Relaxed structures: PbSiGe2

The amount of Ga in PbSiGe2 was varied, by putting it in place of one Pb atom in cells of 28 and 16 atoms. In each cell the atoms and the lattice relaxed.

Ga substituting for Pb in PbSiGe2 (R3m), 14.3% Ga, relaxed in PBE (GPAW):
{"group": "R3", "cell": {"a": 11.06, "c": 20.998}, "sites": [["Ga", "3a", 0, 0, 0.4066], ["Ge", "3a", 0, 0, 0.286], ["Ge", "3a", 0, 0, 0.7956], ["Ge", "9b", 0.0413, 0.2158, 0.4603], ["Ge", "9b", 0.0476, 0.2391, 0.9436], ["Ge", "9b", 0.1423, 0.7136, 0.2784], ["Ge", "9b", 0.1436, 0.7147, 0.7961], ["Pb", "9b", 0.0483, 0.2429, 0.0754], ["Pb", "9b", 0.1441, 0.7213, 0.4101], ["Si", "3a", 0, 0, 0.9102], ["Si", "9b", 0.0465, 0.2361, 0.5754], ["Si", "9b", 0.1451, 0.7131, 0.9113]]}

Ga substituting for Pb in PbSiGe2 (R3m), 25% Ga, relaxed in PBE (GPAW):
{"group": "R3m", "cell": {"a": 8.294, "c": 20.909}, "sites": [["Ga", "3a", 0, 0, 0.1193], ["Ge", "3a", 0, 0, 0.5088], ["Ge", "3a", 0, 0, 0.9972], ["Ge", "9b", 0.0008, 0.5004, 0.9929], ["Ge", "9b", 0.1812, 0.3623, 0.842], ["Pb", "9b", 0.1718, 0.3437, 0.4578], ["Si", "3a", 0, 0, 0.6239], ["Si", "9b", 0.001, 0.5005, 0.6242]]}
